Relaxed structures: WSe3

The crystal structure of WSe3 was changed from P-421m to Pm-3m, P4/ncc or P6/mmm. The composition was held, and the atoms and the lattice relaxed within each structure's symmetry.

WSe3 (P-421m), unstable to distortion according to a learned potential, relaxed in r2SCAN+D3(BJ) (VASP):
{"group": "P-42_1m", "cell": {"a": 12.097, "c": 3.883}, "sites": [["Se", "4e", 0.1361, 0.3639, 0.4868], ["Se", "8f", 0.0949, 0.8065, 0.0154], ["W", "4e", 0.2213, 0.2787, 0.9861]]}

WSe3 (Pm-3m), unstable to distortion according to a learned potential, relaxed in r2SCAN+D3(BJ) (VASP):
{"group": "Pm-3m", "cell": {"a": 4.897}, "sites": [["Se", "3d", 0, 0, 0.5], ["W", "1a", 0, 0, 0]]}

WSe3 (Pm-3m), unstable to distortion according to a learned potential, relaxed in rev-vdW-DF2 (CP2K):
{"group": "Pm-3m", "cell": {"a": 4.943}, "sites": [["Se", "3d", 0, 0, 0.5], ["W", "1a", 0, 0, 0]]}

WSe3 (P4/ncc), unstable to distortion according to a learned potential, relaxed in rev-vdW-DF2 (CP2K):
{"group": "P4/ncc", "origin": 2, "cell": {"a": 6.26, "c": 12.059}, "sites": [["Se", "4c", 0.25, 0.25, 0.0081], ["Se", "8f", 0.1018, 0.6018, 0.25], ["W", "4c", 0.25, 0.25, 0.1959]]}

WSe3 (P6/mmm), unstable to distortion according to a learned potential, relaxed in r2SCAN+D3(BJ) (VASP):
{"group": "P6/mmm", "cell": {"a": 9.505, "c": 4.876}, "sites": [["Se", "3g", 0, 0.5, 0.5], ["Se", "6l", 0.2088, 0.4177, 0], ["W", "3f", 0, 0.5, 0]]}

WSe3 (P6/mmm), unstable to distortion according to a learned potential, relaxed in rev-vdW-DF2 (CP2K):
{"group": "P6/mmm", "cell": {"a": 9.592, "c": 4.914}, "sites": [["Se", "3g", 0, 0.5, 0.5], ["Se", "6l", 0.2082, 0.4165, 0], ["W", "3f", 0, 0.5, 0]]}
